Crystal record: Ni3Bi (I4/mmm)

This crystal was built from Ni3Sn (I4/mmm) by replacing Sn by Bi.

Method
Our DFT code relaxed the cell in PBEsol, with our DFT code's soft PAW datasets, plane waves to 420 eV, Gaussian smearing of 0.1 eV. A copy was also relaxed with the hybrid HSE06 (our DFT code), the machine-learned potential PET-OMat-S and r2SCAN (our DFT code).

Computing times, on virtual CPUs of a shared AMD EPYC server
Method | k-points | One run
PBEsol (our DFT code) | 13×13×13 | 48 s on 1 CPU
r2SCAN (our DFT code) | 13×13×13 | 48 s on 1 CPU
OFR2 (VASP) | 13×13×13 | not given
HSE06 (our DFT code) | 11×11×11 | 40 s on 8 CPUs
RPA@PBEsol (VASP) | n/a | not given
PET-OMat-S | n/a | under 1 s on 1 CPU
PBEsol+DMFT (w2dynamics) | 18×18×18 | not given
One run is the wall time to compute the 4-atom cell from scratch, at fixed geometry with those k-points, plus any analysis of its bands, orbitals and charges, which differs between methods. The RPA's time for a cell covers about twenty starts of its program, on the primitive cell and several k-meshes, which count as one run. DMFT's k-points and times are for primitive cells, which can have fewer atoms, and one run covers its bands and all the iterations of its loop.

The properties listed below are for a state with no moment on Ni. HSE06 tends to make a metal's bands too wide and its moments too large, so a GGA is often nearer to measurement. The density of states is a broadened average over interpolated bands, and can be 20% or more from the value at the Fermi level itself.

Structure
The crystal is tetragonal (I4/mmm). Its primitive cell in extended XYZ format, in Å:
4
Lattice="-1.8952 1.8952 3.7248 1.8952 -1.8952 3.7248 1.8952 1.8952 -3.7248" pbc="T T T"
Ni 0 0 0
Ni 0 1.895 1.862
Ni 1.895 0 1.862
Bi 0 0 3.725

Properties
Formation energy (eV/atom): PBEsol gives 0.149, HSE06 gives 0.130, PET-OMat-S gives 0.181, r2SCAN gives 0.245
Volume per atom (Å³): PBEsol gives 13.38, HSE06 gives 13.40, PET-OMat-S gives 13.96, r2SCAN gives 13.55
Bulk modulus (GPa): PBEsol gives 161, PET-OMat-S gives 144, r2SCAN gives 157
Density of states at E_F (states/eV per atom): PBEsol gives 0.87, HSE06 gives 0.51, r2SCAN gives 0.83
Shear modulus (GPa): PBEsol gives 39, PET-OMat-S gives 35, r2SCAN gives 36
Debye temperature from elasticity (K): PBEsol gives 257, PET-OMat-S gives 245, r2SCAN gives 246

It has no band gap in PBEsol, and the states at the Fermi level are mainly Ni d. It has none in HSE06 either. Dynamical mean-field theory (PBEsol+DMFT in w2dynamics; U = 8.5 eV and J = 0.93 eV on Ni d) describes the paramagnet at 600 K. Such results depend on U and J. The paramagnet is a Fermi liquid. It has a mass enhancement of 1.5 and no large unscreened d moment.

Stability
At 0 K, PBEsol finds no imaginary vibration at the zone centre, though HSE06 finds almost no stiffness against one strain. In PBEsol it is unstable against its elements. The RPA's numerical error is about 5 meV per atom in a crystal with a clear gap and 15 in one without (40 in a magnetic metal), or at times three times that, so it doesn't resolve smaller differences. Its formation energies count from magnetic elements whose own energies can be 0.1 to 0.2 eV per atom off. In RPA@PBEsol (VASP), at the PBEsol geometry and so with some strain energy, this crystal's formation energy from the elements is 0.129 eV/atom.